Relaxed structures: CdZnS2

Films of CdZnS2 with (11-20) faces were cut to different thicknesses. Each has the bulk's composition, and bare surfaces. Indices refer to the conventional cell of the ordered crystal (R3m). The in-plane lattice was held at the bulk's, and all atoms relaxed.

CdZnS2 (R3m), relaxed in r2SCAN (VASP):
{"group": "R3m", "cell": {"a": 3.967, "c": 19.714}, "sites": [["Cd", "3a", 0, 0, 0.4979], ["S", "3a", 0, 0, 0.3693], ["S", "3a", 0, 0, 0.8825], ["Zn", "3a", 0, 0, 0.0002]]}

CdZnS2 (R3m), relaxed in PBE (SIESTA):
{"group": "R3m", "cell": {"a": 4.03, "c": 19.908}, "sites": [["Cd", "3a", 0, 0, 0.5016], ["S", "3a", 0, 0, 0.1186], ["S", "3a", 0, 0, 0.6302], ["Zn", "3a", 0, 0, 0.9996]]}

The (11-20) surface of CdZnS2 (R3m), 5.9 Å film, relaxed in r2SCAN (VASP):
12
Lattice="6.9594 0.0031 0 -2.2644 6.4876 0 0 0 16.941" pbc="T T F"
S 3.649 2.503 6.26
S -1.168 5.578 6.478
Cd 3.321 0.116 6.747
Zn 5.616 3.368 6.938
S 0.044 2.298 8.47
Cd 2.501 3.119 8.47
S 2.607 5.649 8.47
Zn -2.124 6.37 8.47
Zn 5.616 3.368 10.003
Cd 3.321 0.116 10.194
S -1.168 5.578 10.463
S 3.649 2.503 10.681

The (11-20) surface of CdZnS2 (R3m), 5.9 Å film, relaxed in PBE (SIESTA):
12
Lattice="7.0305 -0.0112 0 -2.3009 6.5923 0 0 0 16.941" pbc="T T F"
S 3.659 2.537 6.226
S -1.204 5.675 6.421
Cd 3.345 0.12 6.736
Zn 5.687 3.4 6.913
S 0.067 2.323 8.47
Cd 2.543 3.169 8.47
S 2.605 5.726 8.47
Zn -2.144 6.456 8.47
Zn 5.687 3.4 10.028
Cd 3.345 0.12 10.205
S -1.204 5.675 10.52
S 3.659 2.537 10.715

The (11-20) surface of CdZnS2 (R3m), 7.9 Å film, relaxed in r2SCAN (VASP):
16
Lattice="6.9594 0.0031 0 -2.2644 6.4876 0 0 0 18.9115" pbc="T T F"
S 3.687 2.488 6.145
S -1.176 5.575 6.522
Cd 3.282 0.17 6.874
Zn 5.58 3.366 7.01
Cd 2.411 3.19 8.2
Zn -2.189 6.414 8.417
S 0.019 2.319 8.497
S 2.554 5.681 8.572
S 3.686 2.438 10.34
S -1.114 5.563 10.415
Zn -1.056 3.171 10.495
Cd 1.278 6.434 10.711
Zn 6.712 0.122 11.902
Cd 2.15 3.414 12.037
S -0.044 2.332 12.39
S 2.555 5.732 12.767

The (11-20) surface of CdZnS2 (R3m), 7.9 Å film, relaxed in PBE (SIESTA):
16
Lattice="7.0305 -0.0112 0 -2.3009 6.5923 0 0 0 18.9115" pbc="T T F"
S 3.695 2.509 6.103
S -1.203 5.675 6.429
Cd 3.316 0.163 6.868
Zn 5.635 3.409 6.985
Cd 2.434 3.241 8.179
Zn -2.214 6.517 8.37
S 0.027 2.358 8.506
S 2.563 5.753 8.574
S 3.713 2.457 10.338
S -1.124 5.654 10.405
Zn -1.063 3.221 10.541
Cd 1.284 6.538 10.733
Zn 6.785 0.113 11.926
Cd 2.165 3.459 12.043
S -0.052 2.379 12.482
S 2.544 5.805 12.809

The (11-20) surface of CdZnS2 (R3m), 9.9 Å film, relaxed in r2SCAN (VASP):
20
Lattice="6.9594 0.0031 0 -2.2644 6.4876 0 0 0 20.882" pbc="T T F"
S 3.654 2.536 6.167
S -1.195 5.592 6.518
Cd 3.267 0.187 6.753
Zn 5.563 3.388 7.018
Cd 2.416 3.171 8.287
S 2.565 5.682 8.413
Zn -2.182 6.421 8.446
S -0.001 2.329 8.513
S 3.638 2.458 10.441
Zn -1.097 3.192 10.441
S -1.161 5.584 10.441
Cd 1.254 6.41 10.441
S -0.001 2.329 12.369
Zn -2.182 6.421 12.436
S 2.565 5.682 12.469
Cd 2.416 3.171 12.595
Zn 5.563 3.388 13.864
Cd 3.267 0.187 14.129
S -1.195 5.592 14.364
S 3.654 2.536 14.715

The (11-20) surface of CdZnS2 (R3m), 9.9 Å film, relaxed in PBEsol (Quantum ESPRESSO):
20
Lattice="6.9014 0.0004 0 -2.2481 6.4408 0 0 0 20.882" pbc="T T F"
S 3.617 2.519 6.191
S -1.202 5.555 6.531
Cd 3.218 0.196 6.805
Zn 5.523 3.356 7.048
Cd 2.405 3.144 8.307
S 2.534 5.636 8.429
S 0.013 2.305 8.53
Zn -2.168 6.368 8.465
S 3.615 2.442 10.441
Zn -1.07 3.171 10.441
S -1.148 5.544 10.441
Cd 1.243 6.368 10.441
S 0.013 2.305 12.352
Zn -2.168 6.368 12.417
S 2.534 5.636 12.453
Cd 2.405 3.144 12.575
Zn 5.523 3.356 13.834
Cd 3.218 0.196 14.077
S -1.202 5.555 14.351
S 3.617 2.519 14.691

The (11-20) surface of CdZnS2 (R3m), 9.9 Å film, relaxed in PBE (SIESTA):
20
Lattice="7.0305 -0.0112 0 -2.3009 6.5923 0 0 0 20.882" pbc="T T F"
S 3.656 2.564 6.115
S -1.238 5.697 6.427
Cd 3.288 0.185 6.734
Zn 5.625 3.43 6.96
Cd 2.45 3.221 8.27
S 2.562 5.756 8.396
Zn -2.215 6.519 8.415
S 0.016 2.362 8.483
S 3.672 2.483 10.441
Zn -1.085 3.231 10.441
S -1.172 5.668 10.441
Cd 1.26 6.517 10.441
S 0.016 2.362 12.399
S 2.562 5.756 12.486
Zn -2.215 6.519 12.467
Cd 2.45 3.221 12.612
Zn 5.625 3.43 13.922
Cd 3.288 0.185 14.148
S -1.238 5.697 14.455
S 3.656 2.564 14.767

The (11-20) surface of CdZnS2 (R3m), 11.8 Å film, relaxed in r2SCAN (VASP):
24
Lattice="6.9594 0.0031 0 -2.2644 6.4876 0 0 0 22.8525" pbc="T T F"
S 3.67 2.529 6.108
S -1.198 5.599 6.546
Cd 3.265 0.203 6.779
Zn 5.553 3.386 7.016
Cd 2.381 3.198 8.178
S -0.007 2.339 8.517
S 2.544 5.693 8.457
Zn -2.202 6.429 8.46
S 3.653 2.457 10.3
Zn -1.097 3.2 10.476
S -1.168 5.591 10.46
Cd 1.245 6.428 10.517
Cd 2.377 3.184 12.336
S -0.035 2.347 12.393
Zn -2.23 6.444 12.377
S 2.521 5.701 12.552
S -1.139 5.583 14.335
S 3.676 2.449 14.396
Zn -1.07 3.185 14.393
Cd 1.249 6.442 14.674
Zn 6.685 0.142 15.836
Cd 2.133 3.447 16.073
S -0.066 2.355 16.307
S 2.538 5.773 16.745

The (11-20) surface of CdZnS2 (R3m), 11.8 Å film, relaxed in PBEsol (Quantum ESPRESSO):
24
Lattice="6.9014 0.0004 0 -2.2481 6.4408 0 0 0 22.8525" pbc="T T F"
S 3.634 2.51 6.141
S -1.203 5.564 6.564
Cd 3.22 0.211 6.845
Zn 5.509 3.359 7.06
Cd 2.369 3.171 8.205
S 0.004 2.319 8.546
S 2.517 5.646 8.485
Zn -2.184 6.383 8.482
S 3.623 2.433 10.308
Zn -1.082 3.177 10.483
S -1.156 5.549 10.463
Cd 1.233 6.377 10.529
Cd 2.357 3.157 12.323
S -0.032 2.329 12.389
Zn -2.206 6.398 12.37
S 2.499 5.653 12.544
S -1.12 5.539 14.307
S 3.641 2.425 14.367
Zn -1.06 3.162 14.37
Cd 1.245 6.392 14.648
Zn 6.633 0.139 15.792
Cd 2.096 3.431 16.008
S -0.079 2.343 16.288
S 2.51 5.73 16.711

The (11-20) surface of CdZnS2 (R3m), 11.8 Å film, relaxed in PBE (SIESTA):
24
Lattice="7.0305 -0.0112 0 -2.3009 6.5923 0 0 0 22.8525" pbc="T T F"
S 3.671 2.553 6.049
S -1.238 5.702 6.435
Cd 3.287 0.2 6.762
Zn 5.606 3.43 6.963
Cd 2.406 3.252 8.146
S 2.546 5.767 8.437
Zn -2.23 6.534 8.404
S 0.003 2.375 8.489
S 3.681 2.475 10.283
S -1.173 5.677 10.431
Zn -1.102 3.246 10.478
Cd 1.258 6.53 10.52
Cd 2.408 3.233 12.332
S -0.023 2.381 12.422
Zn -2.253 6.542 12.374
S 2.53 5.771 12.569
S 3.697 2.47 14.415
Zn -1.08 3.238 14.448
S -1.147 5.671 14.363
Cd 1.255 6.548 14.707
Zn 6.757 0.134 15.889
Cd 2.136 3.496 16.09
S -0.088 2.406 16.417
S 2.52 5.849 16.803
